Relaxed structures: AuSnSbTe3

Films of AuSnSbTe3 with (010) faces were cut to different thicknesses. Each has the bulk's composition, and bare surfaces. Indices refer to the conventional cell of the ordered crystal (P21/m). The in-plane lattice was held at the bulk's, and all atoms relaxed.

AuSnSbTe3 (P21/m), relaxed in PBEsol:
{"group": "P2_1/m", "cell": {"a": 8.316, "b": 4.284, "c": 9.899, "beta": 100.25}, "sites": [["Au", "2e", 0.0704, 0.75, 0.0868], ["Sb", "2e", 0.3343, 0.25, 0.3609], ["Sn", "2e", 0.1752, 0.75, 0.8025], ["Te", "2e", 0.0762, 0.75, 0.3646], ["Te", "2e", 0.2836, 0.25, 0.0349], ["Te", "2e", 0.4101, 0.25, 0.6624]]}

The (010) surface of AuSnSbTe3 (P21/m), 4.3 Å film, relaxed in PBEsol:
12
Lattice="9.8986 0 0 -1.4805 8.1826 0 0 0 15.1422" pbc="T T F"
Te 2.702 4.566 6.007
Te 3.612 0.501 6.092
Te 8.757 5.976 6.566
Au 1.106 0.526 7.007
Sn 6.915 1.793 7.201
Sb 5.663 5.622 7.212
Sb 2.755 2.561 7.93
Sn 1.503 6.389 7.941
Au 7.312 7.656 8.136
Te -0.339 2.207 8.576
Te 4.806 7.682 9.05
Te 5.716 3.617 9.135

The (010) surface of AuSnSbTe3 (P21/m), 6.4 Å film, relaxed in PBEsol:
18
Lattice="9.8986 0 0 -1.4805 8.1826 0 0 0 17.2844" pbc="T T F"
Te 8.237 6.55 6.056
Te 4.111 1.278 6.316
Au 0.429 8.13 6.307
Te 1.979 4.75 6.482
Sb 4.531 5.809 6.497
Sn 8.026 0.64 6.756
Te -0.325 2.162 8.642
Sb 2.916 2.758 8.642
Te 5.543 4.167 8.642
Au 7.967 6.353 8.642
Sn 0.971 6.638 8.642
Te 4.085 7.838 8.642
Sn 8.026 0.64 10.529
Te 1.979 4.75 10.802
Sb 4.531 5.809 10.787
Te 4.111 1.278 10.969
Au 0.429 8.13 10.977
Te 8.237 6.55 11.229

The (010) surface of AuSnSbTe3 (P21/m), 8.6 Å film, relaxed in PBEsol:
24
Lattice="9.8986 0 0 -1.4805 8.1826 0 0 0 19.4266" pbc="T T F"
Te 2.719 4.715 6.197
Te 8.623 6.357 6.319
Te 3.488 0.606 6.366
Sn 7.925 1.181 6.917
Sb 5.44 5.712 6.85
Au 0.862 0.706 7.06
Sn 1.143 6.427 8.044
Sb 3.164 2.707 8.215
Te 6.009 3.492 8.457
Te -0.142 2.656 8.643
Au 7.722 7.224 8.821
Te 5.006 7.684 8.896
Te 3.413 0.498 10.53
Au 0.696 0.959 10.605
Te 8.56 5.527 10.783
Te 2.41 4.691 10.97
Sb 5.254 5.475 11.212
Sn 7.275 1.756 11.383
Au 7.556 7.477 12.367
Sn 0.493 7.002 12.51
Sb 2.978 2.471 12.576
Te -0.205 1.826 13.108
Te 4.93 7.577 13.06
Te 5.699 3.467 13.23
